Ca3Ru2NiO9 (Cmcm)

The starting structure is that of Ba3Ru2CuO9 (Cmcm), with Cu replaced by Ni, and Ba replaced by Ca.

VASP relaxed the atoms and the lattice in PBE+U, with PBE PAW potentials (O, Ca_pv, Ni_pv, Ru_pv), a 520 eV cutoff, Gaussian smearing of 0.05 eV, U = 6.2 eV on Ni d and 5×5×2 k-points along the computed cell's own vectors. r2SCAN was run once at that geometry, with no U, from the same starting spins. The spins are collinear and spin–orbit coupling is left out, so no moment has an orbital part. An atom's moment is the part within a sphere round it, so the atoms' moments needn't add up to the cell's. In a test, such moments on V to Ni lay typically 0.2 to 0.4 μB from measured ordered moments. In a test, a search of spin orders like the one below ended with antiparallel spins for three in four known antiferromagnets, and with parallel ones for seven in eight ferromagnets.

Computing times, on virtual CPUs of a shared Intel Xeon server
Method | k-points | Work | Runs | Total CPU time
PBE+U (VASP) | 5×5×2 | 1 cell of 30 atoms, relaxed | 10 | 13 h
r2SCAN (VASP) | 5×5×2 | 1 cell of 30 atoms, fixed geometry | 1 | 2.7 h
A total includes any relaxation, mostly from another method's geometry, and further runs for band edges, spin states, other properties or references, whose cells and meshes can differ.

A machine-learned potential finds that the relaxed structure, once disturbed, distorts and gains about 57 meV per atom or more. The PBE+U formation energy is against the pure elements, each relaxed by the same method but with no U on Ni. It includes the fitted corrections of Wang et al. (2021) that the Materials Project uses: −0.687 eV for each O and −2.541 eV for each Ni. In a test on known compounds, such values lay typically 0.05 eV per atom from measured enthalpies, and over 0.18 in one case of ten. It doesn't show whether the crystal is stable against other compounds.

Net spin moment of the 30-atom cell: PBE+U gives 0.00 μB, r2SCAN gives 0.00 μB
Formation energy: PBE+U gives −2.170 eV/atom
Volume: PBE+U gives 12.03 Å³ per atom

In PBE+U the state given has antiparallel spins that cancel, and a gap at the computed k-points. Its spins started with sizes of 3 μB on Ni and 2 μB on Ru. The crystal was first relaxed from a start with parallel spins, and two other patterns of signs were then tried at that geometry. The lower lay 26 meV per atom of Ni or Ru below the first state, so it was relaxed in its turn and is the one given. The first had parallel spins, with a net moment of 12.00 μB for this cell. An order that wasn't tried may lie lower. The relaxation kept the symmetry of the atoms and their starting spins. Any distortions of under 0.02 Å were then averaged out.

The crystal is orthorhombic (Cmcm). Its 30-atom cell in fractional coordinates:
a, b, c = 5.47, 5.47, 13.72 Å; α, β, γ = 90°, 90°, 118.46°
O 0.7934 0.7214 0.8974
O 0.7214 0.7934 0.1026
O 0.2066 0.2786 0.3974
O 0.2786 0.2066 0.6026
O 0.2066 0.2786 0.1026
O 0.2786 0.2066 0.8974
O 0.7934 0.7214 0.6026
O 0.7214 0.7934 0.3974
O 0.219 0.781 0.0528
O 0.781 0.219 0.9472
O 0.781 0.219 0.5528
O 0.219 0.781 0.4472
O 0.5123 0.4877 0.25
O 0.4877 0.5123 0.75
O 0.4864 0.982 0.25
O 0.982 0.4864 0.75
O 0.5136 0.018 0.75
O 0.018 0.5136 0.25
Ca 0.6785 0.3215 0.1094
Ca 0.3215 0.6785 0.8906
Ca 0.3215 0.6785 0.6094
Ca 0.6785 0.3215 0.3906
Ca 0.9787 0.0213 0.75
Ca 0.0213 0.9787 0.25
Ni 0 0 0
Ni 0 0 0.5
Ru 0.6453 0.3547 0.845
Ru 0.3547 0.6453 0.155
Ru 0.3547 0.6453 0.345
Ru 0.6453 0.3547 0.655

Spin moments in μB, in the same order of atoms:
PBE+U: −0.14 −0.14 0.14 0.14 −0.14 −0.14 0.14 0.14 −0.24 −0.24 0.24 0.24 0.00 0.00 0.00 0.00 0.00 0.00 −0.02 −0.02 0.02 0.02 0.00 0.00 1.70 −1.70 −1.58 −1.58 1.58 1.58
r2SCAN: −0.13 −0.13 0.13 0.13 −0.13 −0.13 0.13 0.13 −0.24 −0.24 0.24 0.24 0.00 0.00 0.00 0.00 0.00 0.00 −0.02 −0.02 0.02 0.02 0.00 0.00 1.47 −1.47 −1.74 −1.74 1.74 1.74